Relaxed structures: Mg5Ni

In Mg5Ni, one Mg atom in 30 (next to 10 Mg and 2 Ni) was replaced by Ca or Sn. All runs used one cell of 36 atoms, in which the atoms and the lattice relaxed.

Mg5Ni (P-62m), relaxed in SOGGA (VASP):
{"group": "P-62m", "cell": {"a": 5.234, "c": 4.746}, "sites": [["Mg", "2c", "1/3", "2/3", 0], ["Mg", "3g", 0, 0.3114, 0.5], ["Ni", "1a", 0, 0, 0]]}

Mg5Ni (P-62m), relaxed in r2SCAN+rVV10 (our DFT code):
{"group": "P-62m", "cell": {"a": 5.235, "c": 4.755}, "sites": [["Mg", "2c", "1/3", "2/3", 0], ["Mg", "3g", 0, 0.3113, 0.5], ["Ni", "1a", 0, 0, 0]]}

Ca substituting for Mg (next to 10 Mg and 2 Ni) in Mg5Ni (P-62m), 1 in 30, relaxed in r2SCAN (our DFT code):
{"group": "Amm2", "cell": {"a": 9.542, "b": 9.055, "c": 16.186}, "sites": [["Ca", "2a", 0, 0, 0.9045], ["Mg", "2a", 0, 0, 0.2318], ["Mg", "2a", 0, 0, 0.5653], ["Mg", "2b", 0.5, 0, 0.2314], ["Mg", "2b", 0.5, 0, 0.5623], ["Mg", "2b", 0.5, 0, 0.8978], ["Mg", "4d", 0, 0.1522, 0.3847], ["Mg", "4d", 0, 0.1571, 0.7195], ["Mg", "4d", 0, 0.16, 0.0627], ["Mg", "4e", 0.5, 0.1545, 0.7169], ["Mg", "4e", 0.5, 0.1549, 0.3855], ["Mg", "4e", 0.5, 0.1563, 0.0522], ["Mg", "8f", 0.2476, 0.1735, 0.4952], ["Mg", "8f", 0.2518, 0.1672, 0.163], ["Mg", "8f", 0.2554, 0.1754, 0.8249], ["Ni", "4c", 0.2476, 0, 0.6707], ["Ni", "4c", 0.2512, 0, 0.3328], ["Ni", "4c", 0.2554, 0, 0.0122]]}

Ca substituting for Mg (next to 10 Mg and 2 Ni) in Mg5Ni (P-62m), 1 in 30, relaxed in PBEsol (our DFT code):
{"group": "Amm2", "cell": {"a": 9.491, "b": 9.028, "c": 16.17}, "sites": [["Ca", "2a", 0, 0, 0.9044], ["Mg", "2a", 0, 0, 0.2319], ["Mg", "2a", 0, 0, 0.5654], ["Mg", "2b", 0.5, 0, 0.2316], ["Mg", "2b", 0.5, 0, 0.5624], ["Mg", "2b", 0.5, 0, 0.898], ["Mg", "4d", 0, 0.1526, 0.3845], ["Mg", "4d", 0, 0.1568, 0.7194], ["Mg", "4d", 0, 0.1594, 0.0622], ["Mg", "4e", 0.5, 0.1545, 0.7169], ["Mg", "4e", 0.5, 0.155, 0.3855], ["Mg", "4e", 0.5, 0.1561, 0.0522], ["Mg", "8f", 0.2476, 0.1739, 0.4947], ["Mg", "8f", 0.2519, 0.1675, 0.1629], ["Mg", "8f", 0.2548, 0.175, 0.8248], ["Ni", "4c", 0.2478, 0, 0.6716], ["Ni", "4c", 0.2514, 0, 0.3335], ["Ni", "4c", 0.2544, 0, 0.0126]]}

Ca substituting for Mg (next to 10 Mg and 2 Ni) in Mg5Ni (P-62m), 1 in 30, relaxed in SOGGA (VASP):
{"group": "Amm2", "cell": {"a": 9.514, "b": 9.036, "c": 16.077}, "sites": [["Ca", "2a", 0, 0, 0.9038], ["Mg", "2a", 0, 0, 0.2315], ["Mg", "2a", 0, 0, 0.5649], ["Mg", "2b", 0.5, 0, 0.2309], ["Mg", "2b", 0.5, 0, 0.5621], ["Mg", "2b", 0.5, 0, 0.8975], ["Mg", "4d", 0, 0.1527, 0.3848], ["Mg", "4d", 0, 0.1571, 0.7194], ["Mg", "4d", 0, 0.1598, 0.0619], ["Mg", "4e", 0.5, 0.1548, 0.717], ["Mg", "4e", 0.5, 0.1551, 0.3854], ["Mg", "4e", 0.5, 0.1564, 0.0522], ["Mg", "8f", 0.2478, 0.1725, 0.496], ["Mg", "8f", 0.2517, 0.1669, 0.1638], ["Mg", "8f", 0.255, 0.174, 0.8262], ["Ni", "4c", 0.2479, 0, 0.6695], ["Ni", "4c", 0.2513, 0, 0.3322], ["Ni", "4c", 0.2551, 0, 0.0101]]}

Ca substituting for Mg (next to 10 Mg and 2 Ni) in Mg5Ni (P-62m), 1 in 30, relaxed in r2SCAN+rVV10 (our DFT code):
{"group": "Amm2", "cell": {"a": 9.522, "b": 9.041, "c": 16.124}, "sites": [["Ca", "2a", 0, 0, 0.9044], ["Mg", "2a", 0, 0, 0.2318], ["Mg", "2a", 0, 0, 0.5652], ["Mg", "2b", 0.5, 0, 0.2311], ["Mg", "2b", 0.5, 0, 0.5622], ["Mg", "2b", 0.5, 0, 0.8976], ["Mg", "4d", 0, 0.1523, 0.3848], ["Mg", "4d", 0, 0.1571, 0.7195], ["Mg", "4d", 0, 0.16, 0.0626], ["Mg", "4e", 0.5, 0.1546, 0.7169], ["Mg", "4e", 0.5, 0.1549, 0.3855], ["Mg", "4e", 0.5, 0.1564, 0.0522], ["Mg", "8f", 0.2476, 0.173, 0.4955], ["Mg", "8f", 0.2517, 0.167, 0.1634], ["Mg", "8f", 0.2554, 0.1749, 0.8255], ["Ni", "4c", 0.2476, 0, 0.6701], ["Ni", "4c", 0.2512, 0, 0.3323], ["Ni", "4c", 0.2555, 0, 0.0112]]}

Ca substituting for Mg (next to 10 Mg and 2 Ni) in Mg5Ni (P-62m), 1 in 30, relaxed in HSE06 (our DFT code):
{"group": "Amm2", "cell": {"a": 9.534, "b": 9.076, "c": 16.449}, "sites": [["Ca", "2a", 0, 0, 0.9053], ["Mg", "2a", 0, 0, 0.2322], ["Mg", "2a", 0, 0, 0.5658], ["Mg", "2b", 0.5, 0, 0.2325], ["Mg", "2b", 0.5, 0, 0.5622], ["Mg", "2b", 0.5, 0, 0.898], ["Mg", "4d", 0, 0.1519, 0.384], ["Mg", "4d", 0, 0.1567, 0.7195], ["Mg", "4d", 0, 0.1594, 0.0634], ["Mg", "4e", 0.5, 0.1542, 0.7165], ["Mg", "4e", 0.5, 0.1549, 0.3857], ["Mg", "4e", 0.5, 0.1559, 0.0521], ["Mg", "8f", 0.2472, 0.1769, 0.4919], ["Mg", "8f", 0.2523, 0.1693, 0.1604], ["Mg", "8f", 0.2552, 0.1781, 0.8216], ["Ni", "4c", 0.2476, 0, 0.677], ["Ni", "4c", 0.2517, 0, 0.3378], ["Ni", "4c", 0.2539, 0, 0.0181]]}

Sn substituting for Mg (next to 10 Mg and 2 Ni) in Mg5Ni (P-62m), 1 in 30, relaxed in r2SCAN (our DFT code):
{"group": "Amm2", "cell": {"a": 9.497, "b": 9.055, "c": 15.837}, "sites": [["Mg", "2a", 0, 0, 0.231], ["Mg", "2a", 0, 0, 0.5637], ["Mg", "2b", 0.5, 0, 0.2309], ["Mg", "2b", 0.5, 0, 0.5639], ["Mg", "2b", 0.5, 0, 0.8965], ["Mg", "4d", 0, 0.1549, 0.7185], ["Mg", "4d", 0, 0.1555, 0.3866], ["Mg", "4d", 0, 0.1565, 0.0527], ["Mg", "4e", 0.5, 0.1552, 0.0521], ["Mg", "4e", 0.5, 0.1554, 0.7183], ["Mg", "4e", 0.5, 0.1555, 0.3862], ["Mg", "8f", 0.2499, 0.1672, 0.1661], ["Mg", "8f", 0.2508, 0.1686, 0.8321], ["Mg", "8f", 0.2509, 0.1658, 0.5003], ["Ni", "4c", 0.2459, 0, 0.9975], ["Ni", "4c", 0.2469, 0, 0.3338], ["Ni", "4c", 0.2508, 0, 0.6666], ["Sn", "2a", 0, 0, 0.8951]]}

Sn substituting for Mg (next to 10 Mg and 2 Ni) in Mg5Ni (P-62m), 1 in 30, relaxed in PBEsol (our DFT code):
{"group": "Amm2", "cell": {"a": 9.446, "b": 9.041, "c": 15.825}, "sites": [["Mg", "2a", 0, 0, 0.2313], ["Mg", "2a", 0, 0, 0.5639], ["Mg", "2b", 0.5, 0, 0.2309], ["Mg", "2b", 0.5, 0, 0.564], ["Mg", "2b", 0.5, 0, 0.8966], ["Mg", "4d", 0, 0.1546, 0.7185], ["Mg", "4d", 0, 0.1553, 0.3866], ["Mg", "4d", 0, 0.1564, 0.0529], ["Mg", "4e", 0.5, 0.155, 0.0519], ["Mg", "4e", 0.5, 0.1552, 0.7182], ["Mg", "4e", 0.5, 0.1553, 0.3861], ["Mg", "8f", 0.2499, 0.1673, 0.1661], ["Mg", "8f", 0.2507, 0.1662, 0.5001], ["Mg", "8f", 0.2509, 0.1686, 0.832], ["Ni", "4c", 0.2455, 0, 0.9974], ["Ni", "4c", 0.2471, 0, 0.334], ["Ni", "4c", 0.2506, 0, 0.6671], ["Sn", "2a", 0, 0, 0.8956]]}

Sn substituting for Mg (next to 10 Mg and 2 Ni) in Mg5Ni (P-62m), 1 in 30, relaxed in SOGGA (VASP):
{"group": "Amm2", "cell": {"a": 9.459, "b": 9.03, "c": 15.797}, "sites": [["Mg", "2a", 0, 0, 0.2311], ["Mg", "2a", 0, 0, 0.5639], ["Mg", "2b", 0.5, 0, 0.2307], ["Mg", "2b", 0.5, 0, 0.5637], ["Mg", "2b", 0.5, 0, 0.8963], ["Mg", "4d", 0, 0.1549, 0.7189], ["Mg", "4d", 0, 0.1557, 0.3867], ["Mg", "4d", 0, 0.1567, 0.0531], ["Mg", "4e", 0.5, 0.1553, 0.052], ["Mg", "4e", 0.5, 0.1555, 0.7183], ["Mg", "4e", 0.5, 0.1556, 0.3861], ["Mg", "8f", 0.2499, 0.1673, 0.1662], ["Mg", "8f", 0.2507, 0.1662, 0.5], ["Mg", "8f", 0.2507, 0.1683, 0.8321], ["Ni", "4c", 0.2443, 0, 0.9967], ["Ni", "4c", 0.2473, 0, 0.3338], ["Ni", "4c", 0.2506, 0, 0.667], ["Sn", "2a", 0, 0, 0.8958]]}

Sn substituting for Mg (next to 10 Mg and 2 Ni) in Mg5Ni (P-62m), 1 in 30, relaxed in r2SCAN+rVV10 (our DFT code):
{"group": "Amm2", "cell": {"a": 9.477, "b": 9.032, "c": 15.799}, "sites": [["Mg", "2a", 0, 0, 0.231], ["Mg", "2a", 0, 0, 0.5637], ["Mg", "2b", 0.5, 0, 0.2309], ["Mg", "2b", 0.5, 0, 0.5639], ["Mg", "2b", 0.5, 0, 0.8965], ["Mg", "4d", 0, 0.1549, 0.7187], ["Mg", "4d", 0, 0.1555, 0.3866], ["Mg", "4d", 0, 0.1565, 0.0528], ["Mg", "4e", 0.5, 0.1552, 0.0521], ["Mg", "4e", 0.5, 0.1555, 0.7183], ["Mg", "4e", 0.5, 0.1555, 0.3862], ["Mg", "8f", 0.2499, 0.1672, 0.1661], ["Mg", "8f", 0.2508, 0.1686, 0.8321], ["Mg", "8f", 0.2509, 0.1658, 0.5003], ["Ni", "4c", 0.2457, 0, 0.9973], ["Ni", "4c", 0.2469, 0, 0.3338], ["Ni", "4c", 0.2507, 0, 0.6666], ["Sn", "2a", 0, 0, 0.8951]]}

Sn substituting for Mg (next to 10 Mg and 2 Ni) in Mg5Ni (P-62m), 1 in 30, relaxed in HSE06 (our DFT code):
{"group": "Amm2", "cell": {"a": 9.499, "b": 9.106, "c": 15.915}, "sites": [["Mg", "2a", 0, 0, 0.2313], ["Mg", "2a", 0, 0, 0.5638], ["Mg", "2b", 0.5, 0, 0.2309], ["Mg", "2b", 0.5, 0, 0.5639], ["Mg", "2b", 0.5, 0, 0.8965], ["Mg", "4d", 0, 0.1543, 0.7184], ["Mg", "4d", 0, 0.1551, 0.3868], ["Mg", "4d", 0, 0.1563, 0.0524], ["Mg", "4e", 0.5, 0.155, 0.0519], ["Mg", "4e", 0.5, 0.1551, 0.7181], ["Mg", "4e", 0.5, 0.1553, 0.3861], ["Mg", "8f", 0.2499, 0.1674, 0.1665], ["Mg", "8f", 0.2507, 0.1685, 0.8324], ["Mg", "8f", 0.2509, 0.1658, 0.5004], ["Ni", "4c", 0.2442, 0, 0.9958], ["Ni", "4c", 0.2462, 0, 0.3341], ["Ni", "4c", 0.2508, 0, 0.6672], ["Sn", "2a", 0, 0, 0.8952]]}
